Trigonal Cd2PI from first principles

Cd2PI was derived from Cd2AsCl (R-3m; itself made from MnTe by substitution) by replacing As by P, then replacing Cl by I.

Method
PBE: plane-wave DFT (our DFT code), gave the structure
SevenNet-l3i5: machine-learned potential, relaxed for itself
WC: plane-wave DFT with the Wu-Cohen GGA (Quantum ESPRESSO), relaxed for itself

Computing times, on virtual CPUs of a shared Intel Xeon (Granite Rapids) server
Method | k-points | One run
PBE (our DFT code) | 10×10×10 | 2.3 min on 1 CPU
WC (Quantum ESPRESSO) | 10×10×10 | not given
r2SCAN (VASP) | 10×10×10 | not given
SevenNet-l3i5 | n/a | under 1 s on 1 CPU
One run is the wall time to compute the 4-atom cell from scratch, at fixed geometry with those k-points, plus any analysis of its bands, orbitals and charges, which differs between methods.

A machine-learned potential finds that this structure, once disturbed, distorts and gains at least 36 meV per atom. The density of states is a broadened average over interpolated bands, and can be 20% or more from the value at the Fermi level itself. The formation energy's elemental references include the I2 molecule and orthorhombic P. The Fermi velocity is from interpolated bands, which at times puts it 10 to 20% too low.

Structure
The crystal is trigonal (R-3m). Its primitive cell in extended XYZ format, in Å:
4
Lattice="-4.1326 0 0 2.0663 -3.5789 0 2.0663 1.193 7.0978" pbc="T T T"
I 2.066 -1.193 3.549
P 0 0 0
Cd 0 0 5.805
Cd 0 -2.386 1.293

Stability
At 0 K, PBE finds a vibration that is very soft or unstable, though local-orbital revPBE in the program SIESTA finds no imaginary vibration at the zone centre.

Properties
Property | PBE | SevenNet-l3i5 | WC
Formation energy (eV/atom) | −0.206 | −0.220 | −0.212
Volume per atom (Å³) | 26.24 | 26.12 | 24.75
Bulk modulus (GPa) | 43 | 45 | n/a
Density of states at E_F (states/eV per atom) | 0.21 | n/a | 0.22
Shear modulus (GPa) | 13 | 12 | n/a
Debye temperature from elasticity (K) | 167 | 161 | n/a
Highest phonon at Γ (cm⁻¹) | 186 | 177 | n/a
Mean Fermi velocity (10⁵ m/s) | 5.1 | n/a | 5.8

It has no band gap in PBE.